Relaxed structures: Ti2Al2Hf2C5

One point defect at a time was put into Ti2Al2Hf2C5: Hf-on-Al antisite; Ti vacancy; Hf vacancy. The perfect cell has 33 atoms. Its lattice was held, and the atoms relaxed.

A neutral Hf-on-Al antisite in Ti2Al2Hf2C5 (R-3m), 33-atom cell, relaxed in r2SCAN:
33
Lattice="5.0054 2.8899 0 0 5.7797 0 0 -1.9266 13.8192" pbc="T T T"
Al 1.669 0.963 0.886
Al 3.337 3.853 0.886
Hf 0 3.853 1.003
C 0 1.797 1.274
C 3.225 1.991 1.274
C 1.78 4.881 1.274
Ti 0 1.85 3.294
Ti 3.271 1.965 3.294
Ti 1.734 4.854 3.294
C 0 3.853 4.047
C 1.669 0.963 4.228
C 3.336 3.853 4.228
Hf 0 -0.005 5.659
Hf 1.664 2.892 5.659
Hf 3.342 5.782 5.659
C 0 1.924 6.916
C 3.335 1.928 6.916
C 1.671 4.818 6.916
Hf 1.671 0.962 8.179
Hf 0 3.855 8.175
Hf 3.335 3.852 8.179
C 0 0.008 9.649
C 1.663 2.886 9.649
C 3.343 5.776 9.649
Ti 0 1.927 10.539
Ti 3.337 1.927 10.549
Ti 1.668 4.816 10.549
C 0 1.926 12.62
C 3.337 1.927 12.573
C 1.668 4.816 12.573
Al 0 -0.023 12.809
Al 1.688 2.901 12.809
Al 3.317 5.791 12.809

A neutral Hf-on-Al antisite in Ti2Al2Hf2C5 (R-3m), 33-atom cell, relaxed in PBEsol:
33
Lattice="4.9889 2.8803 0 0 5.7607 0 0 -1.9202 13.7212" pbc="T T T"
Al 1.663 0.96 0.886
Al 3.326 3.84 0.886
Hf 0 3.84 0.996
C 0 1.797 1.275
C 3.219 1.982 1.275
C 1.77 4.862 1.275
Ti 0 1.843 3.277
Ti 3.259 1.959 3.277
Ti 1.73 4.839 3.277
C 0 3.841 4.037
C 1.664 0.96 4.213
C 3.325 3.84 4.213
Hf 0 -0.007 5.621
Hf 1.656 2.884 5.621
Hf 3.333 5.764 5.621
C 0 1.917 6.868
C 3.323 1.922 6.868
C 1.666 4.802 6.868
Hf 1.665 0.959 8.122
Hf 0 3.843 8.119
Hf 3.324 3.839 8.122
C 0 0.007 9.568
C 1.658 2.877 9.568
C 3.331 5.757 9.568
Ti 0 1.921 10.458
Ti 3.326 1.92 10.469
Ti 1.663 4.801 10.469
C 0 1.92 12.521
C 3.326 1.92 12.481
C 1.663 4.801 12.481
Al 0 -0.019 12.699
Al 1.679 2.89 12.699
Al 3.31 5.77 12.699

A neutral Ti vacancy in Ti2Al2Hf2C5 (R-3m), 33-atom cell, relaxed in r2SCAN:
32
Lattice="5.0054 2.8899 0 0 5.7797 0 0 -1.9266 13.8192" pbc="T T T"
Al 1.668 0.961 0.929
Al 0.001 3.853 0.853
Al 3.336 3.853 0.853
C 3.37 1.945 1.318
C 1.668 4.777 1.321
C 4.973 4.835 1.318
Ti 3.339 1.928 3.232
Ti 1.668 4.815 3.24
Ti 5.004 4.818 3.232
C 1.668 0.96 4.206
C 0.003 3.855 4.201
C 3.334 3.855 4.201
Hf 1.668 2.868 5.659
Hf 4.992 2.902 5.659
Hf 3.351 5.791 5.659
C 3.338 1.927 6.91
C 5.005 4.817 6.91
C 1.668 4.816 6.954
Hf 1.668 0.919 8.254
Hf 0.038 3.876 8.253
Hf 3.299 3.876 8.253
C 1.668 2.73 9.606
C 4.867 2.97 9.606
C 3.475 5.86 9.606
Ti 0 1.927 10.547
Ti 3.337 1.927 10.547
C 0 1.926 12.585
C 3.337 1.926 12.585
Al 0.052 -0.03 12.726
Al 1.668 2.949 12.726
Al 3.285 5.749 12.726
C 1.668 4.816 12.775

A neutral Ti vacancy in Ti2Al2Hf2C5 (R-3m), 33-atom cell, relaxed in PBEsol:
32
Lattice="4.9889 2.8803 0 0 5.7607 0 0 -1.9202 13.7212" pbc="T T T"
Al 1.663 0.958 0.94
Al 0.001 3.84 0.852
Al 3.325 3.84 0.852
C 3.359 1.938 1.31
C 1.663 4.761 1.312
C 4.956 4.818 1.31
Ti 3.327 1.922 3.22
Ti 1.663 4.8 3.227
Ti 4.988 4.802 3.22
C 1.663 0.957 4.188
C 0.004 3.843 4.184
C 3.322 3.843 4.184
Hf 1.663 2.859 5.62
Hf 4.976 2.892 5.62
Hf 3.339 5.773 5.62
C 3.327 1.922 6.868
C 1.663 4.8 6.907
C 4.988 4.802 6.868
Hf 1.663 0.918 8.191
Hf 0.037 3.863 8.19
Hf 3.289 3.863 8.19
C 1.663 2.736 9.538
C 4.863 2.954 9.537
C 3.452 5.834 9.537
Ti 0 1.921 10.465
Ti 3.326 1.921 10.465
C 0 1.919 12.489
C 3.326 1.919 12.489
Al 0.049 -0.029 12.612
Al 1.663 2.935 12.613
Al 3.277 5.732 12.612
C 1.663 4.799 12.678

A neutral Hf vacancy in Ti2Al2Hf2C5 (R-3m), 33-atom cell, relaxed in r2SCAN:
32
Lattice="5.0054 2.8899 0 0 5.7797 0 0 -1.9266 13.8192" pbc="T T T"
Al 1.654 0.971 1.004
Al 3.337 3.838 1.005
Al 0.014 3.861 1.004
C 3.337 1.913 1.235
C 1.68 4.823 1.238
C 4.993 4.823 1.238
Ti 3.337 1.82 3.279
Ti 1.761 4.87 3.28
Ti 4.913 4.87 3.28
C 1.533 1.042 4.031
C 3.337 3.696 4.03
C 0.135 3.932 4.031
Hf 0 0 5.632
Hf 1.669 2.89 5.632
C 0.111 1.862 6.94
C 3.337 2.056 6.94
C 1.557 4.752 6.94
Hf 1.724 0.931 8.124
Hf 3.337 3.918 8.123
Hf 4.95 6.711 8.124
C 3.337 5.782 9.625
C 0.003 -0.002 9.691
C 1.666 2.888 9.691
Ti 0.01 1.92 10.588
Ti 3.337 1.94 10.588
Ti 1.659 4.81 10.588
C 0.005 1.929 12.574
C 3.337 1.922 12.574
C 1.663 4.819 12.574
Al 1.674 2.893 12.924
Al 5 2.893 12.924
Al 3.337 5.773 12.927

A neutral Hf vacancy in Ti2Al2Hf2C5 (R-3m), 33-atom cell, relaxed in PBEsol:
32
Lattice="4.9889 2.8803 0 0 5.7607 0 0 -1.9202 13.7212" pbc="T T T"
Al 1.647 0.969 1.019
Al 0.016 3.849 1.019
Al 3.326 3.824 1.019
C 3.326 1.905 1.237
C 1.676 4.809 1.239
C 4.976 4.809 1.239
Ti 3.326 1.804 3.268
Ti 1.763 4.858 3.27
Ti 4.888 4.858 3.27
C 1.527 1.039 4.016
C 3.326 3.682 4.016
C 0.136 3.919 4.016
Hf 0 0 5.587
Hf 1.663 2.88 5.587
C 0.103 1.86 6.881
C 3.326 2.04 6.881
C 1.56 4.741 6.881
Hf 1.715 0.93 8.069
Hf 3.326 3.901 8.069
Hf 4.937 6.691 8.069
C 3.326 5.763 9.541
C 0.002 -0.002 9.598
C 1.661 2.879 9.598
Ti 0.011 1.913 10.502
Ti 3.326 1.933 10.502
Ti 1.652 4.794 10.502
C 0.006 1.923 12.478
C 3.326 1.915 12.478
C 1.657 4.804 12.478
Al 1.669 2.884 12.823
Al 4.983 2.884 12.823
Al 3.326 5.754 12.825
